Relaxed structures: SiO2

In SiO2, every Si atom was replaced by C, Ge or Sn. Each began in the structure of SiO2, and the atoms and the lattice relaxed within its symmetry.

CO2 (P213), unstable to distortion according to a learned potential, relaxed in PBEsol (GPAW):
{"group": "P2_13", "cell": {"a": 6.484}, "sites": [["C", "4a", 0.0588, 0.4412, 0.5588], ["C", "4a", 0.1961, 0.6961, 0.8039], ["O", "4a", 0.1982, 0.1982, 0.1982], ["O", "12b", 0.0214, 0.5603, 0.7133]]}

GeO2 (P213), unstable to distortion according to a learned potential, relaxed in PBEsol (GPAW):
{"group": "P2_13", "cell": {"a": 7.292}, "sites": [["Ge", "4a", 0.0269, 0.0269, 0.0269], ["Ge", "4a", 0.1974, 0.6974, 0.8026], ["O", "4a", 0.1647, 0.1647, 0.1647], ["O", "12b", 0.0077, 0.1329, 0.8095]]}

SnO2 (P213), unstable to distortion according to a learned potential, relaxed in PBEsol (GPAW):
{"group": "P2_13", "cell": {"a": 8.011}, "sites": [["O", "4a", 0.1674, 0.1674, 0.1674], ["O", "12b", 0.0098, 0.1293, 0.8088], ["Sn", "4a", 0.0297, 0.0297, 0.0297], ["Sn", "4a", 0.1942, 0.6942, 0.8058]]}
